Relaxed structures: InSbSTe2

Sheets with different numbers of (0001) layers were taken from layered InSbSTe2, stacked as in the bulk. Indices refer to the conventional cell of the ordered crystal (R3m). Each sheet stands free in vacuum, and its atoms and in-plane lattice relaxed.

InSbSTe2 (R3m), relaxed in r2SCAN+D3(BJ) (VASP):
{"group": "R3m", "cell": {"a": 4.112, "c": 29.265}, "sites": [["In", "3a", 0, 0, 0.5943], ["S", "3a", 0, 0, 0.2219], ["Sb", "3a", 0, 0, 0.3986], ["Te", "3a", 0, 0, 0.7915], ["Te", "3a", 0, 0, 0.9938]]}

InSbSTe2 (R3m), relaxed in PBE+D3(BJ) (GPAW):
{"group": "R3m", "cell": {"a": 4.109, "c": 28.275}, "sites": [["In", "3a", 0, 0, 0.4073], ["S", "3a", 0, 0, 0.7823], ["Sb", "3a", 0, 0, 0.5994], ["Te", "3a", 0, 0, 0.0065], ["Te", "3a", 0, 0, 0.2045]]}

A sheet of InSbSTe2 (R3m), 1 layer, relaxed in r2SCAN+D3(BJ) (VASP):
5
Lattice="4.0975 0 0 -2.0487 3.5485 0 0 0 19.9647" pbc="T T F"
Te 2.049 1.183 6.499
Sb 0 2.366 8.266
Te 0 0 10.316
In 2.049 1.183 12.339
S 0 2.366 13.433

A sheet of InSbSTe2 (R3m), 1 layer, relaxed in PBE+D3(BJ) (GPAW):
5
Lattice="4.0759 0 0 -2.038 3.5299 0 0 0 19.9647" pbc="T T F"
Te 2.038 1.177 6.485
Sb 0 2.353 8.27
Te 0 0 10.308
In 2.038 1.177 12.333
S 0 2.353 13.456

A sheet of InSbSTe2 (R3m), 2 layers, relaxed in r2SCAN+D3(BJ) (VASP):
10
Lattice="4.1029 0 0 -2.0515 3.5532 0 0 0 29.5031" pbc="T T F"
Te 2.051 1.184 6.337
Sb 0 2.369 8.099
Te 0 0 10.151
In 2.051 1.184 12.158
S 0 2.369 13.263
Te 0 0 16.214
Sb 2.051 1.184 17.974
Te 0 2.369 20.024
In 0 0 22.043
S 2.051 1.184 23.136

A sheet of InSbSTe2 (R3m), 2 layers, relaxed in PBE+D3(BJ) (GPAW):
10
Lattice="4.0879 0 0 -2.0439 3.5402 0 0 0 29.5031" pbc="T T F"
Te 2.044 1.18 6.471
Sb 0 2.36 8.247
Te 0 0 10.286
In 2.044 1.18 12.288
S 0 2.36 13.426
Te 0 0 16.067
Sb 2.044 1.18 17.838
Te 0 2.36 19.875
In 0 0 21.89
S 2.044 1.18 23.009
